Relaxed structures: KTlO2

In KTlO2, one Tl atom in 13 was replaced by Ga, Cd or In. All runs used one cell of 52 atoms, in which the atoms and the lattice relaxed.

Ga substituting for Tl in KTlO2 (R-3m), 1 in 13, relaxed in r2SCAN:
{"group": "R-3", "cell": {"a": 12.323, "c": 18.298}, "sites": [["Ga", "3a", 0, 0, 0], ["K", "3b", 0, 0, 0.5], ["K", "18f", 0.021, 0.586, 0.1673], ["K", "18f", 0.051, 0.1779, 0.8337], ["O", "6c", 0, 0, 0.2695], ["O", "18f", 0.0255, 0.5921, 0.9344], ["O", "18f", 0.0256, 0.5897, 0.3987], ["O", "18f", 0.0456, 0.1602, 0.0611], ["O", "18f", 0.0527, 0.1827, 0.6002], ["Tl", "18f", 0.0314, 0.591, 0.6668], ["Tl", "18f", 0.0523, 0.1802, 0.3345]]}

Ga substituting for Tl in KTlO2 (R-3m), 1 in 13, relaxed in PBEsol:
{"group": "R-3", "cell": {"a": 12.317, "c": 18.172}, "sites": [["Ga", "3a", 0, 0, 0], ["K", "3b", 0, 0, 0.5], ["K", "18f", 0.0215, 0.5863, 0.1673], ["K", "18f", 0.0511, 0.178, 0.8337], ["O", "6c", 0, 0, 0.2688], ["O", "18f", 0.0255, 0.592, 0.9338], ["O", "18f", 0.0256, 0.5898, 0.3992], ["O", "18f", 0.0457, 0.1606, 0.0618], ["O", "18f", 0.0527, 0.1826, 0.5998], ["Tl", "18f", 0.0312, 0.5909, 0.6668], ["Tl", "18f", 0.0523, 0.1801, 0.3344]]}

Cd substituting for Tl in KTlO2 (R-3m), 1 in 13, spin-polarized, relaxed in r2SCAN:
{"group": "R-3", "cell": {"a": 12.422, "c": 18.294}, "sites": [["Cd", "3a", 0, 0, 0], ["K", "3b", 0, 0, 0.5], ["K", "18f", 0.0258, 0.5898, 0.1665], ["K", "18f", 0.0511, 0.1787, 0.8344], ["O", "6c", 0, 0, 0.2678], ["O", "18f", 0.0256, 0.5902, 0.9347], ["O", "18f", 0.0265, 0.5904, 0.399], ["O", "18f", 0.0512, 0.1794, 0.6015], ["O", "18f", 0.0517, 0.18, 0.0648], ["Tl", "18f", 0.0264, 0.59, 0.6665], ["Tl", "18f", 0.0512, 0.1795, 0.333]]}

Cd substituting for Tl in KTlO2 (R-3m), 1 in 13, spin-polarized, relaxed in PBEsol:
{"group": "R-3", "cell": {"a": 12.409, "c": 18.162}, "sites": [["Cd", "3a", 0, 0, 0], ["K", "3b", 0, 0, 0.5], ["K", "18f", 0.0257, 0.5897, 0.1666], ["K", "18f", 0.0511, 0.1787, 0.8345], ["O", "6c", 0, 0, 0.2672], ["O", "18f", 0.0256, 0.5902, 0.9342], ["O", "18f", 0.0266, 0.5904, 0.3996], ["O", "18f", 0.0511, 0.1794, 0.601], ["O", "18f", 0.0516, 0.1798, 0.0653], ["Tl", "18f", 0.0266, 0.59, 0.6665], ["Tl", "18f", 0.0512, 0.1795, 0.3329]]}

In substituting for Tl in KTlO2 (R-3m), 1 in 13, relaxed in r2SCAN:
{"group": "R-3", "cell": {"a": 12.396, "c": 18.306}, "sites": [["In", "3a", 0, 0, 0], ["K", "3b", 0, 0, 0.5], ["K", "18f", 0.0235, 0.5879, 0.1671], ["K", "18f", 0.0513, 0.1792, 0.8331], ["O", "6c", 0, 0, 0.2687], ["O", "18f", 0.0255, 0.5906, 0.9346], ["O", "18f", 0.0256, 0.5897, 0.3985], ["O", "18f", 0.0491, 0.1721, 0.0639], ["O", "18f", 0.0517, 0.1807, 0.6009], ["Tl", "18f", 0.0276, 0.5902, 0.6668], ["Tl", "18f", 0.0517, 0.1797, 0.3339]]}

In substituting for Tl in KTlO2 (R-3m), 1 in 13, relaxed in PBEsol:
{"group": "R-3", "cell": {"a": 12.388, "c": 18.178}, "sites": [["In", "3a", 0, 0, 0], ["K", "3b", 0, 0, 0.5], ["K", "18f", 0.0237, 0.5881, 0.1671], ["K", "18f", 0.0513, 0.1792, 0.8332], ["O", "6c", 0, 0, 0.2681], ["O", "18f", 0.0256, 0.5905, 0.9341], ["O", "18f", 0.0256, 0.5898, 0.3991], ["O", "18f", 0.0492, 0.1724, 0.0645], ["O", "18f", 0.0517, 0.1806, 0.6004], ["Tl", "18f", 0.0275, 0.5901, 0.6668], ["Tl", "18f", 0.0517, 0.1797, 0.3338]]}
